Relaxed structures: MoB2

In MoB2, a fraction x of the Mo atoms was replaced by Cr. Every composition used one cell of 6 atoms with 2 of these sites, and the atoms and the lattice relaxed.

CrMoB4 (Immm), spin-polarized, relaxed in PBEsol (GPAW):
{"group": "Immm", "cell": {"a": 3.006, "b": 5.193, "c": 6.263}, "sites": [["B", "8l", 0, 0.3335, 0.2535], ["Cr", "2a", 0, 0, 0], ["Mo", "2c", 0, 0, 0.5]]}
